Relaxed structures: CrTiNbN3

Biaxial strain was applied to CrTiNbN3 in the (10-10) plane. Positive strain is tensile. The atoms and the rest of the lattice relaxed, so that the only stress is the imposed one.

CrTiNbN3 (P3m1), spin-polarized, unstable to distortion according to a learned potential, relaxed in PBEsol (Quantum ESPRESSO):
{"group": "P3m1", "cell": {"a": 3.004, "c": 7.232}, "sites": [["Cr", "1c", "2/3", "1/3", 0.3396], ["N", "1a", 0, 0, 0.1867], ["N", "1b", "1/3", "2/3", 0.4919], ["N", "1c", "2/3", "1/3", 0.8205], ["Nb", "1b", "1/3", "2/3", 0.002], ["Ti", "1a", 0, 0, 0.6593]]}

CrTiNbN3 (P3m1), +0.75% biaxial strain in the (10-10) plane, spin-polarized, relaxed in PBEsol (Quantum ESPRESSO):
{"group": "Cm", "cell": {"a": 5.174, "b": 3.027, "c": 7.286, "beta": 90.21}, "sites": [["Cr", "2a", 0.1675, 0.5, 0.6602], ["N", "2a", 0.0002, 0, 0.5078], ["N", "2a", 0.1659, 0.5, 0.1797], ["N", "2a", 0.3338, 0, 0.8137], ["Nb", "2a", 0.4997, 0.5, 0.9984], ["Ti", "2a", 0.3329, 0, 0.3402]]}

CrTiNbN3 (P3m1), +1.5% biaxial strain in the (10-10) plane, spin-polarized, relaxed in PBEsol (Quantum ESPRESSO):
{"group": "Cm", "cell": {"a": 5.145, "b": 3.049, "c": 7.341, "beta": 90.4}, "sites": [["Cr", "2a", 0.1684, 0.5, 0.6599], ["N", "2a", 0.0004, 0, 0.5076], ["N", "2a", 0.1652, 0.5, 0.1798], ["N", "2a", 0.3343, 0, 0.8142], ["Nb", "2a", 0.4994, 0.5, 0.9988], ["Ti", "2a", 0.3323, 0, 0.3398]]}

CrTiNbN3 (P3m1), +2.25% biaxial strain in the (10-10) plane, spin-polarized, relaxed in PBEsol (Quantum ESPRESSO):
{"group": "Cm", "cell": {"a": 5.118, "b": 3.072, "c": 7.395, "beta": 90.56}, "sites": [["Cr", "2a", 0.1692, 0.5, 0.6595], ["N", "2a", 0.0006, 0, 0.5074], ["N", "2a", 0.1646, 0.5, 0.1799], ["N", "2a", 0.3348, 0, 0.8147], ["Nb", "2a", 0.4992, 0.5, 0.9991], ["Ti", "2a", 0.3316, 0, 0.3394]]}

CrTiNbN3 (P3m1), +2.25% biaxial strain in the (10-10) plane, other dimensions held, spin-polarized, relaxed in PBEsol (Quantum ESPRESSO):
{"group": "Cm", "cell": {"a": 5.203, "b": 3.072, "c": 7.395, "beta": 90.0}, "sites": [["Cr", "2a", 0.1681, 0.5, 0.3403], ["N", "2a", 0.0002, 0, 0.4927], ["N", "2a", 0.1654, 0.5, 0.8206], ["N", "2a", 0.3345, 0, 0.1842], ["Nb", "2a", 0.0002, 0, 0.0003], ["Ti", "2a", 0.3317, 0, 0.6619]]}
